Relaxed structures: LiTaO3

A uniaxial stress strained LiTaO3 along [11-20]. Positive strain is tensile. The atoms and the rest of the lattice relaxed, so that the only stress is the imposed one.

LiTaO3 (R3c), -2% uniaxial strain along [11-20], relaxed in PBEsol (VASP):
{"group": "Cc", "cell": {"a": 8.938, "b": 5.041, "c": 5.501, "beta": 122.9}, "sites": [["Li", "4a", 0.0328, 0.2486, 0.8503], ["O", "4a", 0.1684, 0.0561, 0.7043], ["O", "4a", 0.2957, 0.427, 0.2068], ["O", "4a", 0.4909, 0.1226, 0.7073], ["Ta", "4a", 0.2504, 0.2482, 0.4959]]}

LiTaO3 (R3c), -1% uniaxial strain along [11-20], relaxed in PBEsol (VASP):
{"group": "Cc", "cell": {"a": 8.923, "b": 5.093, "c": 5.485, "beta": 122.89}, "sites": [["Li", "4a", 0.0325, 0.2493, 0.8483], ["O", "4a", 0.1698, 0.055, 0.7058], ["O", "4a", 0.2954, 0.4285, 0.2071], ["O", "4a", 0.491, 0.1243, 0.7074], ["Ta", "4a", 0.2496, 0.2491, 0.496]]}

LiTaO3 (R3c), +1% uniaxial strain along [11-20], relaxed in PBEsol (VASP):
{"group": "Cc", "cell": {"a": 8.9, "b": 5.196, "c": 5.454, "beta": 122.87}, "sites": [["Li", "4a", 0.0317, 0.2505, 0.8446], ["O", "4a", 0.1726, 0.0532, 0.7089], ["O", "4a", 0.2947, 0.4316, 0.2075], ["O", "4a", 0.4912, 0.128, 0.7071], ["Ta", "4a", 0.248, 0.2508, 0.4965]]}

LiTaO3 (R3c), +2% uniaxial strain along [11-20], relaxed in PBEsol (VASP):
{"group": "Cc", "cell": {"a": 8.891, "b": 5.247, "c": 5.437, "beta": 122.83}, "sites": [["Li", "4a", 0.0314, 0.2509, 0.843], ["O", "4a", 0.174, 0.0526, 0.7105], ["O", "4a", 0.2942, 0.4331, 0.2076], ["O", "4a", 0.4912, 0.1301, 0.7068], ["Ta", "4a", 0.2474, 0.2514, 0.4967]]}

LiTaO3 (R3c), +2% uniaxial strain along [11-20], other dimensions held, relaxed in PBEsol (VASP):
{"group": "Cc", "cell": {"a": 8.91, "b": 5.247, "c": 5.47, "beta": 122.89}, "sites": [["Li", "4a", 0.0317, 0.2504, 0.8442], ["O", "4a", 0.1745, 0.052, 0.7094], ["O", "4a", 0.2937, 0.4341, 0.2078], ["O", "4a", 0.4911, 0.1311, 0.7063], ["Ta", "4a", 0.2472, 0.2515, 0.4968]]}
